Crystal record: Dy2MnIr5B2 (P4/mbm)

The starting structure is that of Mg2MnIr5B2 (P4/mbm), with Mg replaced by Dy.

VASP relaxed the atoms and the lattice in PBE, with PBE PAW potentials (B, Mn_pv, Dy_3, Ir), a 520 eV cutoff, Gaussian smearing of 0.1 eV and 3×3×9 k-points along the computed cell's own vectors. The spins are collinear and spin–orbit coupling is left out, so no moment has an orbital part. An atom's moment is the part within a sphere round it, so the atoms' moments needn't add up to the cell's. In a test, such moments on V to Ni lay typically 0.2 to 0.4 μB from measured ordered moments. In a test, a search of spin orders like the one below ended with antiparallel spins for three in four known antiferromagnets, and with parallel ones for seven in eight ferromagnets.

Computing times, on virtual CPUs of a shared Intel Xeon server
Method | k-points | Work | Runs | Total CPU time
PBE (VASP) | 3×3×9 | 1 cell of 20 atoms, relaxed | 7 | 2.1 h
A total includes any relaxation, mostly from another method's geometry, and further runs for band edges, spin states, other properties or references, whose cells and meshes can differ.

The 4f electrons of Dy are frozen in the core, as in Dy³⁺, so no computed moment includes theirs. By Hund's rules the free ion has 10 μB, from spin and orbit together, and a crystal's field can lower that. The PBE formation energy is against the pure elements, each relaxed by the same method, and has no fitted corrections. In a test on known compounds, such values lay typically 0.05 eV per atom from measured enthalpies, and over 0.18 in one case of ten. It doesn't show whether the crystal is stable against other compounds.

The crystal is tetragonal (P4/mbm). Its 20-atom cell in POSCAR format:
Dy2MnIr5B2
1.0
9.6026 0 0
0 9.6026 0
0 0 3.1633
B Mn Dy Ir
4 2 4 10
Direct
0.6218 0.1218 0
0.3782 0.8782 0
0.1218 0.3782 0
0.8782 0.6218 0
0.5 0.5 0
0 0 0
0.8227 0.3227 0
0.1773 0.6773 0
0.3227 0.1773 0
0.6773 0.8227 0
0.5 0 0.5
0 0.5 0.5
0.7203 0.5686 0.5
0.2797 0.4314 0.5
0.2203 0.9314 0.5
0.7797 0.0686 0.5
0.4314 0.7203 0.5
0.5686 0.2797 0.5
0.0686 0.2203 0.5
0.9314 0.7797 0.5

Spin moments in μB, without the 4f electrons of Dy, in the same order of atoms:
PBE: 0.00 0.00 0.00 0.00 3.60 −3.60 0.00 0.00 0.00 0.00 0.00 0.00 0.10 0.10 −0.10 −0.10 0.10 0.10 −0.10 −0.10

Property | Method and value
Net spin moment of the 20-atom cell, without the 4f electrons of Dy | PBE gives 0.00 μB
Formation energy | PBE gives −0.651 eV/atom
Volume | PBE gives 14.58 Å³ per atom

In PBE the state given has antiparallel spins that cancel, and no gap or one of under 0.1 eV. Its spins started with sizes of 4 μB on Mn. The crystal was first relaxed from a start with parallel spins, and one other pattern of signs was then tried at that geometry. That lay 20 meV per atom of Mn below the first state, so it was relaxed in its turn and is the one given. The first had parallel spins, with a net moment of 7.98 μB for this cell. An order that wasn't tried may lie lower. The relaxation kept the symmetry of the atoms and their starting spins. Any distortions of under 0.02 Å were then averaged out.